Relaxed structures: CoCu

In CoCu, every Cu atom was replaced by Pd, Ag or Pt. Each began in the structure of CoCu, and the atoms and the lattice relaxed within its symmetry.

CoPt (P-6m2), held on the lattice of CoCu, spin-polarized, relaxed in PBEsol:
{"group": "P-6m2", "cell": {"a": 2.456, "c": 4.172}, "sites": [["Co", "1a", 0, 0, 0], ["Pt", "1d", "1/3", "2/3", 0.5]]}
